Relaxed structures: NiAl

In NiAl, one Ni atom in 16 was replaced by Si or Sn. All runs used one cell of 32 atoms, in which the atoms and the lattice relaxed.

Si substituting for Ni in NiAl (Pm-3m), 1 in 16, relaxed in r2SCAN:
{"group": "Fm-3m", "cell": {"a": 11.498}, "sites": [["Al", "32f", 0.1241, 0.1241, 0.3759], ["Al", "32f", 0.1291, 0.1291, 0.1291], ["Ni", "4b", 0, 0, 0.5], ["Ni", "8c", 0.25, 0.25, 0.25], ["Ni", "24d", 0, 0.25, 0.25], ["Ni", "24e", 0, 0, 0.2468], ["Si", "4a", 0, 0, 0]]}

Si substituting for Ni in NiAl (Pm-3m), 1 in 16, relaxed in PBEsol:
{"group": "Fm-3m", "cell": {"a": 11.497}, "sites": [["Al", "32f", 0.124, 0.124, 0.376], ["Al", "32f", 0.1293, 0.1293, 0.1293], ["Ni", "4b", 0, 0, 0.5], ["Ni", "8c", 0.25, 0.25, 0.25], ["Ni", "24d", 0, 0.25, 0.25], ["Ni", "24e", 0, 0, 0.2468], ["Si", "4a", 0, 0, 0]]}

Si substituting for Ni in NiAl (Pm-3m), 1 in 16, relaxed in HSE06:
{"group": "Fm-3m", "cell": {"a": 11.508}, "sites": [["Al", "32f", 0.1239, 0.1239, 0.3761], ["Al", "32f", 0.1294, 0.1294, 0.1294], ["Ni", "4b", 0, 0, 0.5], ["Ni", "8c", 0.25, 0.25, 0.25], ["Ni", "24d", 0, 0.25, 0.25], ["Ni", "24e", 0, 0, 0.2467], ["Si", "4a", 0, 0, 0]]}

Sn substituting for Ni in NiAl (Pm-3m), 1 in 16, relaxed in r2SCAN:
{"group": "Fm-3m", "cell": {"a": 11.602}, "sites": [["Al", "32f", 0.1234, 0.1234, 0.3766], ["Al", "32f", 0.1335, 0.1335, 0.1335], ["Ni", "4b", 0, 0, 0.5], ["Ni", "8c", 0.25, 0.25, 0.25], ["Ni", "24d", 0, 0.25, 0.25], ["Ni", "24e", 0, 0, 0.2477], ["Sn", "4a", 0, 0, 0]]}

Sn substituting for Ni in NiAl (Pm-3m), 1 in 16, relaxed in PBEsol:
{"group": "Fm-3m", "cell": {"a": 11.597}, "sites": [["Al", "32f", 0.1234, 0.1234, 0.3766], ["Al", "32f", 0.1335, 0.1335, 0.1335], ["Ni", "4b", 0, 0, 0.5], ["Ni", "8c", 0.25, 0.25, 0.25], ["Ni", "24d", 0, 0.25, 0.25], ["Ni", "24e", 0, 0, 0.2476], ["Sn", "4a", 0, 0, 0]]}

Sn substituting for Ni in NiAl (Pm-3m), 1 in 16, relaxed in HSE06:
{"group": "Fm-3m", "cell": {"a": 11.611}, "sites": [["Al", "32f", 0.1232, 0.1232, 0.3768], ["Al", "32f", 0.1338, 0.1338, 0.1338], ["Ni", "4b", 0, 0, 0.5], ["Ni", "8c", 0.25, 0.25, 0.25], ["Ni", "24d", 0, 0.25, 0.25], ["Ni", "24e", 0, 0, 0.247], ["Sn", "4a", 0, 0, 0]]}

Sn substituting for Ni in NiAl (Pm-3m), 1 in 16, relaxed in HSE03:
{"group": "Fm-3m", "cell": {"a": 11.619}, "sites": [["Al", "32f", 0.1232, 0.1232, 0.3768], ["Al", "32f", 0.1338, 0.1338, 0.1338], ["Ni", "4b", 0, 0, 0.5], ["Ni", "8c", 0.25, 0.25, 0.25], ["Ni", "24d", 0, 0.25, 0.25], ["Ni", "24e", 0, 0, 0.2471], ["Sn", "4a", 0, 0, 0]]}
